Relaxed structures: MgZr9In2

One point defect at a time was put into MgZr9In2: In vacancy; H interstitial; N interstitial. The perfect cell has 24 atoms. Its lattice was held, and the atoms relaxed.

MgZr9In2 (P4/mmm), relaxed in r2SCAN:
{"group": "P4/mmm", "cell": {"a": 4.47, "c": 13.407}, "sites": [["In", "2g", 0, 0, 0.3329], ["Mg", "1a", 0, 0, 0], ["Zr", "1c", 0.5, 0.5, 0], ["Zr", "2e", 0, 0.5, 0.5], ["Zr", "2h", 0.5, 0.5, 0.3344], ["Zr", "4i", 0, 0.5, 0.1675]]}

MgZr9In2 (P4/mmm), relaxed in PBEsol:
{"group": "P4/mmm", "cell": {"a": 4.413, "c": 13.241}, "sites": [["In", "2g", 0, 0, 0.3329], ["Mg", "1a", 0, 0, 0], ["Zr", "1c", 0.5, 0.5, 0], ["Zr", "2e", 0, 0.5, 0.5], ["Zr", "2h", 0.5, 0.5, 0.3342], ["Zr", "4i", 0, 0.5, 0.1674]]}

A neutral In vacancy in MgZr9In2 (P4/mmm), 24-atom cell, relaxed in r2SCAN:
{"group": "I4mm", "cell": {"a": 6.322, "c": 26.815}, "sites": [["In", "2a", 0, 0, 0.3324], ["In", "2a", 0, 0, 0.6669], ["In", "2a", 0, 0, 0.8323], ["Mg", "2a", 0, 0, 0.0003], ["Mg", "2a", 0, 0, 0.5012], ["Zr", "4b", 0, 0.5, 0.0012], ["Zr", "4b", 0, 0.5, 0.167], ["Zr", "4b", 0, 0.5, 0.332], ["Zr", "8c", 0.2469, 0.2469, 0.0846], ["Zr", "8c", 0.2484, 0.2484, 0.2493], ["Zr", "8c", 0.25, 0.25, 0.4161]]}

A neutral In vacancy in MgZr9In2 (P4/mmm), 24-atom cell, relaxed in PBEsol:
{"group": "I4mm", "cell": {"a": 6.242, "c": 26.482}, "sites": [["In", "2a", 0, 0, 0.3326], ["In", "2a", 0, 0, 0.667], ["In", "2a", 0, 0, 0.8319], ["Mg", "2a", 0, 0, 0.0002], ["Mg", "2a", 0, 0, 0.5015], ["Zr", "4b", 0, 0.5, 0.0015], ["Zr", "4b", 0, 0.5, 0.1668], ["Zr", "4b", 0, 0.5, 0.3319], ["Zr", "8c", 0.2469, 0.2469, 0.085], ["Zr", "8c", 0.2475, 0.2475, 0.2488], ["Zr", "8c", 0.2499, 0.2499, 0.9162]]}

A neutral H interstitial in MgZr9In2 (P4/mmm), 24-atom cell, relaxed in r2SCAN:
{"group": "I4mm", "cell": {"a": 6.322, "c": 26.815}, "sites": [["H", "2a", 0, 0, 0.0838], ["In", "4b", 0, 0.5, 0.1666], ["In", "4b", 0, 0.5, 0.3335], ["Mg", "4b", 0, 0.5, 0.4999], ["Zr", "2a", 0, 0, 0.0003], ["Zr", "2a", 0, 0, 0.1673], ["Zr", "2a", 0, 0, 0.3326], ["Zr", "2a", 0, 0, 0.4993], ["Zr", "2a", 0, 0, 0.6675], ["Zr", "2a", 0, 0, 0.833], ["Zr", "8c", 0.2487, 0.2487, 0.5839], ["Zr", "8c", 0.2496, 0.2496, 0.7503], ["Zr", "8c", 0.2497, 0.2497, 0.4158]]}

A neutral H interstitial in MgZr9In2 (P4/mmm), 24-atom cell, relaxed in PBEsol:
{"group": "I4mm", "cell": {"a": 6.242, "c": 26.482}, "sites": [["H", "2a", 0, 0, 0.0837], ["In", "4b", 0, 0.5, 0.1665], ["In", "4b", 0, 0.5, 0.3335], ["Mg", "4b", 0, 0.5, 0.4999], ["Zr", "2a", 0, 0, 0.1674], ["Zr", "2a", 0, 0, 0.3326], ["Zr", "2a", 0, 0, 0.4995], ["Zr", "2a", 0, 0, 0.6673], ["Zr", "2a", 0, 0, 0.8332], ["Zr", "2a", 0, 0, 0.9998], ["Zr", "8c", 0.2484, 0.2484, 0.5838], ["Zr", "8c", 0.2495, 0.2495, 0.7503], ["Zr", "8c", 0.2496, 0.2496, 0.416]]}

A neutral N interstitial in MgZr9In2 (P4/mmm), 24-atom cell, relaxed in r2SCAN:
{"group": "I4mm", "cell": {"a": 6.322, "c": 26.815}, "sites": [["In", "4b", 0, 0.5, 0.1667], ["In", "4b", 0, 0.5, 0.3335], ["Mg", "4b", 0, 0.5, 0.4996], ["N", "2a", 0, 0, 0.0838], ["Zr", "2a", 0, 0, 0.1692], ["Zr", "2a", 0, 0, 0.3324], ["Zr", "2a", 0, 0, 0.4975], ["Zr", "2a", 0, 0, 0.6693], ["Zr", "2a", 0, 0, 0.8336], ["Zr", "2a", 0, 0, 0.9987], ["Zr", "8c", 0.2476, 0.2476, 0.5835], ["Zr", "8c", 0.2497, 0.2497, 0.2509], ["Zr", "8c", 0.2498, 0.2498, 0.9154]]}

A neutral N interstitial in MgZr9In2 (P4/mmm), 24-atom cell, relaxed in PBEsol:
{"group": "I4mm", "cell": {"a": 6.242, "c": 26.482}, "sites": [["In", "4b", 0, 0.5, 0.1668], ["In", "4b", 0, 0.5, 0.3335], ["Mg", "4b", 0, 0.5, 0.4995], ["N", "2a", 0, 0, 0.0837], ["Zr", "2a", 0, 0, 0.1691], ["Zr", "2a", 0, 0, 0.3326], ["Zr", "2a", 0, 0, 0.4972], ["Zr", "2a", 0, 0, 0.6694], ["Zr", "2a", 0, 0, 0.8335], ["Zr", "2a", 0, 0, 0.9987], ["Zr", "8c", 0.2473, 0.2473, 0.5835], ["Zr", "8c", 0.2496, 0.2496, 0.2511], ["Zr", "8c", 0.2496, 0.2496, 0.9153]]}
